Orthorhombic ZrTi3Co4Ni4Zn4 from first principles

This crystal was built from TiCoNiZn (I-4m2) by replacing 25% of the Ti by Zr in an ordered pattern.

Method
We optimised the atoms and lattice with plane-wave r2SCAN in VASP, keeping the symmetry. We then ran BEEF-vdW (VASP) on the result. For comparison we relaxed it with PBEsol (VASP) and the machine-learned potential SevenNet-0.

Computing times, on virtual CPUs of a shared Intel Xeon server
Method | k-points | One run
r2SCAN (VASP) | 6×6×6 | 4.1 min on 16 CPUs
PBEsol (VASP) | 6×6×6 | 2.5 min on 8 CPUs
BEEF-vdW (VASP) | 6×6×6 | 4.3 min on 4 CPUs
SevenNet-0 | n/a | under 1 s on 1 CPU
One run is the wall time to compute the 16-atom cell from scratch, at fixed geometry with those k-points, plus any analysis of its bands, orbitals and charges, which differs between methods.

The properties listed below are for a state with no moment on Co or Ni. BEEF-vdW is a GGA with nonlocal correlation for dispersion forces, fitted with surface chemistry in mind. The density of states is a broadened average over interpolated bands, and can be 20% or more from the value at the Fermi level itself. The k-mesh alone changes the proportions of a cell here by 7.1%, so axial ratios and single lattice constants are uncertain by about that much.

Properties
Property | r2SCAN | PBEsol | SevenNet-0 | BEEF-vdW
Formation energy (eV/atom) | −0.313 | −0.374 | −0.392 | n/a
Volume per atom (Å³) | 12.46 | 12.27 | 12.84 | n/a
Bulk modulus (GPa) | n/a | n/a | 164 | n/a
Density of states within 0.4 eV of E_F (states/eV per atom) | 0.59 | 0.62 | n/a | 0.67

It has no band gap in r2SCAN.

Stability
At 0 K, SevenNet-0 finds no imaginary vibration in a supercell of 64 atoms.

Structure
data_ZrTi3Co4Ni4Zn4
_symmetry_space_group_name_H-M 'I222'
_symmetry_Int_Tables_number 23
_cell_length_a 5.598
_cell_length_b 6.358
_cell_length_c 11.207
_cell_angle_alpha 90
_cell_angle_beta 90
_cell_angle_gamma 90
loop_
_atom_site_label
_atom_site_fract_x
_atom_site_fract_y
_atom_site_fract_z
Zr1 0 0 0
Ti1 0.5 0 0.2485
Ti2 0 0 0.5
Co1 0.2438 0.2423 0.3717
Ni1 0.2549 0.2576 0.1278
Zn1 0 0.5 0
Zn2 0 0 0.2487
Zn3 0.5 0 0